Relaxed structures: Mg4SnSiO8

One point defect at a time was put into Mg4SnSiO8: O vacancy (next to 3 Mg and 1 Si); Sn-on-Mg antisite (4-fold site); O interstitial. The perfect cell has 28 atoms. Its lattice was held, and the atoms relaxed.

A neutral O vacancy (next to 3 Mg and 1 Si) in Mg4SnSiO8 (C2/m), 28-atom cell, relaxed in HSE06:
27
Lattice="0 5.9046 0 -1.676 -2.9523 -4.8606 -8.6392 -2.9523 4.7782" pbc="T T T"
O -2.655 -1.295 -3.549
O -2.655 1.295 -3.549
Mg -1.597 2.952 -2.99
Si -3.421 0 -2.461
Mg -5.19 -2.952 -1.959
O -7.127 -2.952 -1.405
O -4.208 -1.302 -1.356
O -2.003 0 -1.383
O -4.208 1.302 -1.356
O -6.867 0 -1.061
O -1.684 2.952 -1.063
Mg -7.745 -1.474 -0.043
Mg -2.582 -1.478 -0.032
Sn -5.156 0 -0.047
Mg -7.745 1.474 -0.043
Mg -2.582 1.478 -0.032
Sn -0.007 2.952 0.003
O -8.627 -2.952 0.972
O -3.472 0 0.996
O -6.117 -1.305 1.267
O -6.117 1.305 1.267
O -3.177 2.952 1.333
Mg -5.098 2.952 1.882
Si -6.846 0 2.404
Mg -8.696 -2.952 2.892
O -7.675 -1.29 3.455
O -7.675 1.29 3.455

A neutral O vacancy (next to 3 Mg and 1 Si) in Mg4SnSiO8 (C2/m), 28-atom cell, relaxed in PBEsol:
27
Lattice="0 5.9199 0 -1.6768 -2.96 -4.8803 -8.6715 -2.96 4.8073" pbc="T T T"
O -2.668 -1.304 -3.559
O -2.668 1.304 -3.559
Mg -1.594 2.96 -3.017
Si -3.432 0 -2.471
Mg -5.204 -2.96 -1.962
O -7.136 -2.96 -1.39
O -4.218 -1.31 -1.364
O -2.008 0 -1.384
O -4.218 1.31 -1.364
O -6.899 0 -1.059
O -1.693 2.96 -1.077
Mg -7.773 -1.478 -0.033
Mg -2.591 -1.482 -0.033
Sn -5.172 0 -0.045
Mg -7.773 1.478 -0.033
Mg -2.591 1.482 -0.033
Sn -0.008 2.96 0.004
O -8.65 -2.96 0.992
O -3.478 0 1.005
O -6.146 -1.309 1.285
O -6.146 1.309 1.285
O -3.195 2.96 1.334
Mg -5.113 2.96 1.894
Si -6.852 0 2.431
Mg -8.732 -2.96 2.924
O -7.697 -1.293 3.467
O -7.697 1.293 3.467

A neutral O vacancy (next to 3 Mg and 1 Si) in Mg4SnSiO8 (C2/m), 28-atom cell, relaxed in r2SCAN:
27
Lattice="0 5.9099 0 -1.672 -2.9549 -4.8665 -8.6517 -2.9549 4.7954" pbc="T T T"
Sn -1.676 0 -4.86
O -2.651 -1.301 -3.548
O -2.651 1.301 -3.548
Mg -1.608 2.955 -2.986
Si -3.421 0 -2.457
Mg -5.198 -2.955 -1.952
O -7.141 -2.955 -1.411
O -4.207 -1.306 -1.355
O -2 0 -1.378
O -4.207 1.306 -1.355
O -6.877 0 -1.06
O -1.69 2.955 -1.061
Mg -7.741 -4.426 -0.044
Mg -7.741 -1.484 -0.044
Mg -2.584 -1.479 -0.026
Sn -5.159 0 -0.04
Mg -2.584 1.479 -0.026
O -8.626 -2.955 0.988
O -3.468 0 1.006
O -6.12 -1.318 1.264
O -6.12 1.318 1.264
O -3.179 2.955 1.337
Mg -5.102 2.955 1.885
Si -6.875 0 2.401
Mg -8.707 -2.955 2.911
O -7.689 -1.303 3.482
O -7.689 1.303 3.482

A neutral Sn-on-Mg antisite (4-fold site) in Mg4SnSiO8 (C2/m), 28-atom cell, relaxed in HSE06:
28
Lattice="0 5.9046 0 -1.676 -2.9523 -4.8606 -8.6392 -2.9523 4.7782" pbc="T T T"
Sn -1.675 0 -4.842
O -2.71 -1.287 -3.602
O -2.71 1.287 -3.602
Mg -1.625 2.952 -3.092
Si -3.548 0 -2.547
Mg -5.215 -2.952 -2.017
O -2.225 0 -1.47
O -4.295 -1.306 -1.429
O -4.295 1.306 -1.429
O -7.037 -2.952 -1.338
O -1.644 2.952 -1.135
O -6.872 0 -1.049
Mg -2.625 -1.491 -0.113
Sn -5.158 0 -0.075
Mg -2.625 1.491 -0.113
Mg -7.676 -1.486 0.026
Mg -7.676 1.486 0.026
O -3.463 0 0.933
O -8.647 -2.952 1.144
O -3.24 2.952 1.229
O -6.052 -1.292 1.308
O -8.253 0 1.347
O -6.052 1.292 1.308
Mg -5.103 2.952 1.902
Si -6.776 0 2.403
Sn -8.732 -2.952 3.253
O -7.499 -1.199 3.502
O -7.499 1.199 3.502

A neutral Sn-on-Mg antisite (4-fold site) in Mg4SnSiO8 (C2/m), 28-atom cell, relaxed in PBEsol:
28
Lattice="0 5.9199 0 -1.6768 -2.96 -4.8803 -8.6715 -2.96 4.8073" pbc="T T T"
Sn -1.677 0 -4.862
O -2.718 -1.3 -3.614
O -2.718 1.3 -3.614
Mg -1.618 2.96 -3.099
Si -3.559 0 -2.557
Mg -5.237 -2.96 -2.02
O -2.23 0 -1.468
O -4.304 -1.314 -1.437
O -4.304 1.314 -1.437
O -7.058 -2.96 -1.329
O -1.658 2.96 -1.139
O -6.901 0 -1.047
Mg -2.635 -1.496 -0.112
Sn -5.174 0 -0.071
Mg -2.635 1.496 -0.112
Mg -7.701 -1.491 0.037
Mg -7.701 1.491 0.037
O -3.468 0 0.942
O -8.666 -2.96 1.149
O -3.255 2.96 1.23
O -6.074 -1.3 1.324
O -6.074 1.3 1.324
O -8.283 0 1.359
Mg -5.117 2.96 1.916
Si -6.799 0 2.419
Sn -8.766 -2.96 3.271
O -7.522 -1.21 3.524
O -7.522 1.21 3.524

A neutral Sn-on-Mg antisite (4-fold site) in Mg4SnSiO8 (C2/m), 28-atom cell, relaxed in r2SCAN:
28
Lattice="0 5.9099 0 -1.672 -2.9549 -4.8665 -8.6517 -2.9549 4.7954" pbc="T T T"
Sn -1.671 0 -4.848
O -2.711 -1.291 -3.603
O -2.711 1.291 -3.603
Mg -1.624 2.955 -3.098
Si -3.548 0 -2.548
Mg -5.216 -2.955 -2.012
O -2.225 0 -1.467
O -4.296 -1.31 -1.428
O -4.296 1.31 -1.428
O -7.038 -2.955 -1.327
O -1.65 2.955 -1.138
O -6.883 0 -1.046
Mg -2.63 -1.493 -0.111
Sn -5.162 0 -0.069
Mg -2.63 1.493 -0.111
Mg -7.681 -1.488 0.035
Mg -7.681 1.488 0.035
O -3.462 0 0.941
O -8.648 -2.955 1.155
O -3.248 2.955 1.231
O -6.06 -1.295 1.318
O -6.06 1.295 1.318
O -8.265 0 1.355
Mg -5.111 2.955 1.908
Si -6.784 0 2.414
Sn -8.74 -2.955 3.271
O -7.505 -1.202 3.514
O -7.505 1.202 3.514

A neutral O interstitial in Mg4SnSiO8 (C2/m), 28-atom cell, relaxed in HSE06:
29
Lattice="0 5.9046 0 -1.676 -2.9523 -4.8606 -8.6392 -2.9523 4.7782" pbc="T T T"
O -2.734 -1.257 -3.558
O -2.631 1.291 -3.548
Mg -1.658 2.967 -2.956
Si -3.342 0 -2.394
Mg -5.184 -2.988 -1.937
O -7.157 -2.975 -1.424
O -4.187 -1.26 -1.423
O -1.926 -0.05 -1.377
O -4.12 1.254 -1.39
O -6.863 -0.015 -1.072
O -1.682 2.945 -1.049
Mg -7.743 -1.493 -0.066
Mg -2.549 1.4 -0.106
Mg -7.765 1.45 -0.067
Mg -2.644 -1.517 -0.047
Sn -5.159 0.014 -0.047
Sn -0.005 2.97 -0.013
O -3.901 2.72 0.467
O -8.642 -2.977 0.954
O -3.47 0.001 0.986
O -6.173 -1.29 1.27
O -8.382 -0.021 1.301
O -6.196 1.255 1.284
O -3.297 3.319 1.65
Mg -5.297 2.933 1.875
Si -6.917 -0.018 2.352
Mg -8.662 -2.963 2.856
O -7.698 -1.316 3.473
O -7.681 1.299 3.465

A neutral O interstitial in Mg4SnSiO8 (C2/m), 28-atom cell, relaxed in PBEsol:
29
Lattice="0 5.9199 0 -1.6768 -2.96 -4.8803 -8.6715 -2.96 4.8073" pbc="T T T"
O -2.741 -1.268 -3.569
O -2.639 1.298 -3.56
Mg -1.657 2.975 -2.971
Si -3.348 -0.004 -2.404
Mg -5.206 -2.989 -1.933
O -7.177 -2.983 -1.418
O -4.194 -1.267 -1.429
O -1.929 -0.052 -1.376
O -4.134 1.267 -1.403
O -6.888 -0.016 -1.071
O -1.692 2.951 -1.055
Mg -7.767 -1.498 -0.057
Mg -2.554 1.404 -0.103
Mg -7.789 1.453 -0.059
Mg -2.655 -1.525 -0.041
Sn -5.174 0.015 -0.04
O -3.926 2.723 0.448
O -8.663 -2.987 0.969
O -3.473 0.006 0.998
O -6.195 -1.299 1.287
O -8.412 -0.023 1.311
O -6.221 1.263 1.301
O -3.314 3.34 1.672
Mg -5.309 2.938 1.886
Si -6.941 -0.02 2.37
Mg -8.697 -2.971 2.878
O -7.721 -1.326 3.492
O -7.704 1.308 3.484
Sn -8.675 0.018 4.793

A neutral O interstitial in Mg4SnSiO8 (C2/m), 28-atom cell, relaxed in r2SCAN:
29
Lattice="0 5.9099 0 -1.672 -2.9549 -4.8665 -8.6517 -2.9549 4.7954" pbc="T T T"
O -2.734 -1.261 -3.56
O -2.631 1.293 -3.551
Mg -1.657 2.969 -2.964
Si -3.338 -0.004 -2.394
Mg -5.184 -2.984 -1.925
O -7.157 -2.978 -1.412
O -4.184 -1.26 -1.423
O -1.922 -0.05 -1.372
O -4.122 1.256 -1.399
O -6.871 -0.015 -1.067
O -1.688 2.948 -1.052
Mg -7.749 -1.496 -0.055
Mg -2.551 1.404 -0.103
Mg -7.771 1.451 -0.056
Mg -2.648 -1.522 -0.038
Sn -5.163 0.015 -0.04
Sn -0.004 2.972 -0.014
O -3.925 2.718 0.44
O -8.646 -2.981 0.97
O -3.468 0.008 0.996
O -6.179 -1.294 1.283
O -8.393 -0.022 1.31
O -6.204 1.257 1.298
O -3.308 3.328 1.658
Mg -5.296 2.934 1.881
Si -6.923 -0.019 2.364
Mg -8.67 -2.966 2.874
O -7.705 -1.32 3.488
O -7.688 1.302 3.48
